Trigonal TiTa2W3 from first principles

The starting structure is that of Ta (Im-3m), with 1/2 of the Ta replaced by W and 1/6 of the Ta replaced by Ti in one ordered arrangement.

How was it computed?
Structure relaxed by r2SCAN in our DFT code. Relaxed separately: PBEsol (our DFT code).

Computing times, on virtual CPUs of a shared AMD EPYC server
Method | k-points | One run
r2SCAN (our DFT code) | 10×10×8 | 63 s on 1 CPU
PBEsol (our DFT code) | 10×10×8 | 34 s on 1 CPU
SCAN+rVV10 (VASP) | 10×10×8 | not given
r2SCAN+SOC (our DFT code) | 10×10×8 | 2 min on 1 CPU
HSE06 (our DFT code) | 8×8×7 | 52 s on 6 CPUs
PBEsol+DMFT (w2dynamics) | 12×12×8 | not given
One run is the wall time to compute the 6-atom cell from scratch, at fixed geometry with those k-points, plus any analysis of its bands, orbitals and charges, which differs between methods. DMFT's k-points and times are for primitive cells, which can have fewer atoms, and one run covers its bands and all the iterations of its loop.

The plasma energy is the unscreened one, from the bands' slopes on the Fermi surface, which was sampled on a fine grid of its own, and not on the k-mesh. It is not the plasmon's energy, which is shifted by transitions between bands. Among metals that have been measured, Drude fits to optical data mostly come within 10% of such values for simple and noble metals. They are up to about 40% lower for transition metals and their compounds, and lower still for strongly correlated ones. The mean over directions is a root mean square. Spin-orbit coupling can matter with Ta and W: in tests on metals with 5d elements, it lowered the plasma energy by 5% typically and 17% at most. The resistivity is only the part that phonons cause in a perfect, ordered crystal, by the Boltzmann equation with harmonic phonons and no thermal expansion. In tests, half of 74 compounds measured 1.1 to 2 times r2SCAN's value, or 1.2 to 2.1 times PBEsol's, in part from their defects. A quarter measured more, carbides often several times as much, and a few about a third less than was computed. Spin-orbit coupling is left out, and can matter with Ta or W: in tests with Ta, W, Re, Ir and Pt, leaving it out put the resistivity 4 to 36% low. The mean over directions is the inverse of the mean conductivity, and is near a polycrystal's value.

Where are the atoms?
The crystal is trigonal (P-3m1). Its primitive cell in POSCAR format:
TiTa2W3
1.0
4.5631 0 0
-2.2815 3.9517 0
0 0 5.5035
Ti Ta W
1 2 3
Direct
0 0 0
0.6667 0.3333 0.1678
0.3333 0.6667 0.8322
0.6667 0.3333 0.6676
0 0 0.5
0.3333 0.6667 0.3324

What is known of its stability?
At 0 K, r2SCAN finds no imaginary vibration in a supercell of 108 atoms.

What does the calculation predict?
Formation energy (eV/atom): r2SCAN gives −0.039, PBEsol gives −0.052
Volume per atom (Å³): r2SCAN gives 16.54, PBEsol gives 16.23
Resistivity from phonons at 300 K (mean over directions), in μΩ cm: r2SCAN gives 18.8, PBEsol gives 15.9
Drude plasma energy (mean over directions), in eV: r2SCAN gives 5.99, PBEsol gives 6.30

It has no band gap in r2SCAN, and the states at the Fermi level are mainly Ta d, Ti d and W d. It has none in HSE06 either. Dynamical mean-field theory (PBEsol+DMFT in w2dynamics; U = 3.7 eV and J = 0.57 eV on Ti d) describes the paramagnet at 600 K. Such results depend on U and J. The paramagnet is a Fermi liquid. It has a mass enhancement of 1.1 and no large unscreened d moment.